Relaxed structures: BaFeO3

In BaFeO3, every Fe atom was replaced by Zr, Ru, Ta or Bi. Each began in the structure of BaFeO3, and the atoms and the lattice relaxed within its symmetry.

BaFeO3 (Pm-3m), spin-polarized, relaxed in RPBE (GPAW):
{"group": "Pm-3m", "cell": {"a": 4.017}, "sites": [["Ba", "1a", 0, 0, 0], ["Fe", "1b", 0.5, 0.5, 0.5], ["O", "3c", 0, 0.5, 0.5]]}

BaZrO3 (Pm-3m), relaxed in RPBE (GPAW):
{"group": "Pm-3m", "cell": {"a": 4.258}, "sites": [["Ba", "1a", 0, 0, 0], ["O", "3c", 0, 0.5, 0.5], ["Zr", "1b", 0.5, 0.5, 0.5]]}

BaRuO3 (Pm-3m), spin-polarized, relaxed in RPBE (GPAW) (doubtful):
{"group": "Pm-3m", "cell": {"a": 4.087}, "sites": [["Ba", "1a", 0, 0, 0], ["O", "3c", 0, 0.5, 0.5], ["Ru", "1b", 0.5, 0.5, 0.5]]}

BaTaO3 (Pm-3m), relaxed in RPBE (GPAW):
{"group": "Pm-3m", "cell": {"a": 4.158}, "sites": [["Ba", "1a", 0, 0, 0], ["O", "3c", 0, 0.5, 0.5], ["Ta", "1b", 0.5, 0.5, 0.5]]}

BaBiO3 (Pm-3m), unstable to distortion according to a learned potential, relaxed in PBEsol (VASP):
{"group": "Pm-3m", "cell": {"a": 4.357}, "sites": [["Ba", "1a", 0, 0, 0], ["Bi", "1b", 0.5, 0.5, 0.5], ["O", "3c", 0, 0.5, 0.5]]}

BaBiO3 (Pm-3m), unstable to distortion according to a learned potential, relaxed in RPBE (GPAW):
{"group": "Pm-3m", "cell": {"a": 4.455}, "sites": [["Ba", "1a", 0, 0, 0], ["Bi", "1b", 0.5, 0.5, 0.5], ["O", "3c", 0, 0.5, 0.5]]}

BaRuO3 (Pm-3m), held on the lattice of BaFeO3, spin-polarized, relaxed in PBEsol (VASP):
{"group": "Pm-3m", "cell": {"a": 3.888}, "sites": [["Ba", "1a", 0, 0, 0], ["O", "3c", 0, 0.5, 0.5], ["Ru", "1b", 0.5, 0.5, 0.5]]}

BaRuO3 (Pm-3m), held on the lattice of BaFeO3, spin-polarized, relaxed in RPBE (GPAW):
{"group": "Pm-3m", "cell": {"a": 4.017}, "sites": [["Ba", "1a", 0, 0, 0], ["O", "3c", 0, 0.5, 0.5], ["Ru", "1b", 0.5, 0.5, 0.5]]}

BaRuO3 (Pm-3m), held on the lattice of BaFeO3, spin-polarized, relaxed in r2SCAN (VASP) (doubtful):
{"group": "Pm-3m", "cell": {"a": 3.941}, "sites": [["Ba", "1a", 0, 0, 0], ["O", "3c", 0, 0.5, 0.5], ["Ru", "1b", 0.5, 0.5, 0.5]]}
